Relaxed structures: WReS4

Sheets with different numbers of (100) layers were taken from layered WReS4, stacked as in the bulk. Indices refer to the conventional cell of the ordered crystal (Cm). On the hexagonal axes of the simpler crystal in which W and Re aren't told apart, (100) is of the type {0001}. Each sheet stands free in vacuum, and its atoms and in-plane lattice relaxed.

WReS4 (Cm), relaxed in rev-vdW-DF2 (VASP):
{"group": "Cm", "cell": {"a": 12.486, "b": 3.148, "c": 5.488, "beta": 98.6}, "sites": [["Re", "2a", 0.4993, 0, 0.5184], ["S", "2a", 0.1224, 0, 0.3733], ["S", "2a", 0.1316, 0.5, 0.8794], ["S", "2a", 0.3663, 0, 0.7887], ["S", "2a", 0.3754, 0.5, 0.2899], ["W", "2a", 0.4989, 0.5, 0.9817]]}

A sheet of WReS4 (Cm), 1 layer, relaxed in r2SCAN+D3(BJ) (VASP):
6
Lattice="5.5228 0 0 0 3.1543 0 0 0 16.2748" pbc="T T F"
S 0.914 1.577 6.522
S 3.691 0 6.646
W 0.107 0 8.137
Re 2.648 1.577 8.137
S 3.691 0 9.629
S 0.914 1.577 9.753

A sheet of WReS4 (Cm), 1 layer, relaxed in rev-vdW-DF2 (VASP):
6
Lattice="5.5125 0 0 0 3.127 0 0 0 16.2748" pbc="T T F"
S 0.912 1.563 6.486
S 3.688 0 6.626
W 0.113 0 8.137
Re 2.63 1.563 8.137
S 3.688 0 9.649
S 0.912 1.563 9.789

A sheet of WReS4 (Cm), 2 layers, relaxed in r2SCAN+D3(BJ) (VASP):
12
Lattice="5.5115 0 0 0 3.1578 0 0 0 22.4482" pbc="T T F"
S 0.908 1.579 6.524
S 3.674 0 6.647
W 0.097 0 8.138
Re 2.64 1.579 8.137
S 3.674 0 9.638
S 0.905 1.579 9.748
S 5.495 0 12.701
S 2.755 1.579 12.811
Re 1.721 0 14.308
W 4.684 1.579 14.312
S 2.751 1.579 15.803
S 5.498 0 15.923

A sheet of WReS4 (Cm), 2 layers, relaxed in rev-vdW-DF2 (VASP):
12
Lattice="5.4955 0 0 0 3.1421 0 0 0 22.4482" pbc="T T F"
S 0.902 1.571 6.49
S 3.662 0 6.622
W 0.095 0 8.133
Re 2.624 1.571 8.132
S 3.661 0 9.659
S 0.899 1.571 9.777
S 5.481 0 12.674
S 2.753 1.571 12.789
Re 1.715 0 14.312
W 4.676 1.571 14.317
S 2.748 1.571 15.828
S 5.486 0 15.957
